Relaxed structures: In2GaAlSe4

Biaxial strain was applied to In2GaAlSe4 in the (001) plane. Positive strain is tensile. Indices refer to the conventional cell of the ordered crystal (C2). The atoms and the rest of the lattice relaxed, so that the only stress is the imposed one.

In2GaAlSe4 (C2), relaxed in r2SCAN (our DFT code):
{"group": "C2", "cell": {"a": 9.88, "b": 8.676, "c": 7.195, "beta": 133.29}, "sites": [["Al", "2b", 0, 0.8224, 0.5], ["Ga", "2a", 0, 0.5725, 0], ["In", "2a", 0, 0.0378, 0], ["In", "2b", 0, 0.2856, 0.5], ["Se", "4c", 0.1644, 0.7083, 0.9104], ["Se", "4c", 0.2483, 0.4547, 0.413]]}

In2GaAlSe4 (C2), relaxed in PBEsol (our DFT code):
{"group": "C2", "cell": {"a": 9.586, "b": 8.53, "c": 7.095, "beta": 132.3}, "sites": [["Al", "2b", 0, 0.8237, 0.5], ["Ga", "2a", 0, 0.5736, 0], ["In", "2a", 0, 0.0249, 0], ["In", "2b", 0, 0.2723, 0.5], ["Se", "4c", 0.1748, 0.714, 0.9178], ["Se", "4c", 0.2456, 0.4609, 0.4211]]}

In2GaAlSe4 (C2), relaxed in LDA (GPAW):
{"group": "C2", "cell": {"a": 9.369, "b": 8.442, "c": 6.993, "beta": 131.86}, "sites": [["Al", "2b", 0, 0.8231, 0.5], ["Ga", "2a", 0, 0.5727, 0], ["In", "2a", 0, 0.0201, 0], ["In", "2b", 0, 0.2696, 0.5], ["Se", "4c", 0.181, 0.7156, 0.9214], ["Se", "4c", 0.2456, 0.4638, 0.4269]]}

In2GaAlSe4 (C2), +1.5% biaxial strain in the (001) plane, relaxed in r2SCAN (our DFT code):
{"group": "C2", "cell": {"a": 10.048, "b": 8.793, "c": 7.2, "beta": 134.2}, "sites": [["Al", "2b", 0, 0.8215, 0.5], ["Ga", "2a", 0, 0.5714, 0], ["In", "2a", 0, 0.0504, 0], ["In", "2b", 0, 0.2984, 0.5], ["Se", "4c", 0.1626, 0.7026, 0.9103], ["Se", "4c", 0.2496, 0.4488, 0.4125]]}

In2GaAlSe4 (C2), +1.5% biaxial strain in the (001) plane, relaxed in PBEsol (our DFT code):
{"group": "C2", "cell": {"a": 9.714, "b": 8.672, "c": 7.112, "beta": 132.89}, "sites": [["Al", "2b", 0, 0.8252, 0.5], ["Ga", "2a", 0, 0.575, 0], ["In", "2a", 0, 0.0277, 0], ["In", "2b", 0, 0.2743, 0.5], ["Se", "4c", 0.1719, 0.7124, 0.9164], ["Se", "4c", 0.2465, 0.4586, 0.4191]]}

In2GaAlSe4 (C2), +1.5% biaxial strain in the (001) plane, relaxed in LDA (GPAW):
{"group": "C2", "cell": {"a": 9.583, "b": 8.49, "c": 7.037, "beta": 132.72}, "sites": [["Al", "2b", 0, 0.8241, 0.5], ["Ga", "2a", 0, 0.5738, 0], ["In", "2a", 0, 0.0267, 0], ["In", "2b", 0, 0.2743, 0.5], ["Se", "4c", 0.1769, 0.7131, 0.9204], ["Se", "4c", 0.2471, 0.4596, 0.4246]]}

In2GaAlSe4 (C2), +3% biaxial strain in the (001) plane, relaxed in r2SCAN (our DFT code):
{"group": "C2", "cell": {"a": 10.022, "b": 8.923, "c": 7.147, "beta": 134.49}, "sites": [["Al", "2b", 0, 0.3153, 0.5], ["Ga", "2a", 0, 0.5654, 0], ["In", "2a", 0, 0.0802, 0], ["In", "2b", 0, 0.8313, 0.5], ["Se", "4c", 0.1634, 0.4362, 0.9112], ["Se", "4c", 0.2498, 0.6898, 0.4135]]}

In2GaAlSe4 (C2), +3% biaxial strain in the (001) plane, relaxed in PBEsol (our DFT code):
{"group": "C2", "cell": {"a": 9.858, "b": 8.8, "c": 7.129, "beta": 133.55}, "sites": [["Al", "2b", 0, 0.8259, 0.5], ["Ga", "2a", 0, 0.5756, 0], ["In", "2a", 0, 0.0333, 0], ["In", "2b", 0, 0.2789, 0.5], ["Se", "4c", 0.169, 0.7098, 0.9152], ["Se", "4c", 0.2475, 0.4554, 0.4174]]}

In2GaAlSe4 (C2), +3% biaxial strain in the (001) plane, relaxed in LDA (GPAW):
{"group": "C2", "cell": {"a": 9.724, "b": 8.616, "c": 7.055, "beta": 133.38}, "sites": [["Al", "2b", 0, 0.8251, 0.5], ["Ga", "2a", 0, 0.5748, 0], ["In", "2a", 0, 0.0324, 0], ["In", "2b", 0, 0.2783, 0.5], ["Se", "4c", 0.1738, 0.7107, 0.9191], ["Se", "4c", 0.2477, 0.4561, 0.4224]]}

In2GaAlSe4 (C2), +4.5% biaxial strain in the (001) plane, relaxed in r2SCAN (our DFT code) (doubtful: two programs disagree under PBEsol):
{"group": "C2", "cell": {"a": 9.712, "b": 9.053, "c": 7.091, "beta": 133.16}, "sites": [["Al", "2b", 0, 0.3112, 0.5], ["Ga", "2a", 0, 0.5613, 0], ["In", "2a", 0, 0.1025, 0], ["In", "2b", 0, 0.8547, 0.5], ["Se", "4c", 0.1655, 0.4271, 0.9096], ["Se", "4c", 0.2465, 0.6801, 0.4125]]}

In2GaAlSe4 (C2), +4.5% biaxial strain in the (001) plane, relaxed in PBEsol (our DFT code) (doubtful: two programs disagree under PBEsol):
{"group": "C2", "cell": {"a": 10.001, "b": 8.928, "c": 7.113, "beta": 134.52}, "sites": [["Al", "2b", 0, 0.8226, 0.5], ["Ga", "2a", 0, 0.5721, 0], ["In", "2a", 0, 0.0537, 0], ["In", "2b", 0, 0.2995, 0.5], ["Se", "4c", 0.1677, 0.7011, 0.9156], ["Se", "4c", 0.2494, 0.4471, 0.4179]]}

In2GaAlSe4 (C2), +4.5% biaxial strain in the (001) plane, relaxed in LDA (GPAW):
{"group": "C2", "cell": {"a": 9.866, "b": 8.741, "c": 7.059, "beta": 134.2}, "sites": [["Al", "2b", 0, 0.824, 0.5], ["Ga", "2a", 0, 0.5736, 0], ["In", "2a", 0, 0.044, 0], ["In", "2b", 0, 0.2916, 0.5], ["Se", "4c", 0.1718, 0.7046, 0.9182], ["Se", "4c", 0.2495, 0.451, 0.4219]]}

In2GaAlSe4 (C2), +4.5% biaxial strain in the (001) plane, other dimensions held, relaxed in r2SCAN (our DFT code):
{"group": "C2", "cell": {"a": 10.345, "b": 9.053, "c": 7.353, "beta": 134.63}, "sites": [["Al", "2b", 0, 0.8225, 0.5], ["Ga", "2a", 0, 0.5724, 0], ["In", "2a", 0, 0.0498, 0], ["In", "2b", 0, 0.2987, 0.5], ["Se", "4c", 0.154, 0.7024, 0.9036], ["Se", "4c", 0.2489, 0.948, 0.5947]]}

In2GaAlSe4 (C2), +4.5% biaxial strain in the (001) plane, other dimensions held, relaxed in PBEsol (our DFT code):
{"group": "C2", "cell": {"a": 10.001, "b": 8.928, "c": 7.237, "beta": 133.51}, "sites": [["Al", "2b", 0, 0.8278, 0.5], ["Ga", "2a", 0, 0.5778, 0], ["In", "2a", 0, 0.0239, 0], ["In", "2b", 0, 0.2705, 0.5], ["Se", "4c", 0.1628, 0.7134, 0.9108], ["Se", "4c", 0.2491, 0.4587, 0.4126]]}

In2GaAlSe4 (C2), +4.5% biaxial strain in the (001) plane, other dimensions held, relaxed in LDA (GPAW):
{"group": "C2", "cell": {"a": 9.866, "b": 8.741, "c": 7.157, "beta": 133.34}, "sites": [["Al", "2b", 0, 0.8263, 0.5], ["Ga", "2a", 0, 0.5762, 0], ["In", "2a", 0, 0.0263, 0], ["In", "2b", 0, 0.2729, 0.5], ["Se", "4c", 0.1677, 0.7131, 0.9148], ["Se", "4c", 0.249, 0.4582, 0.4175]]}
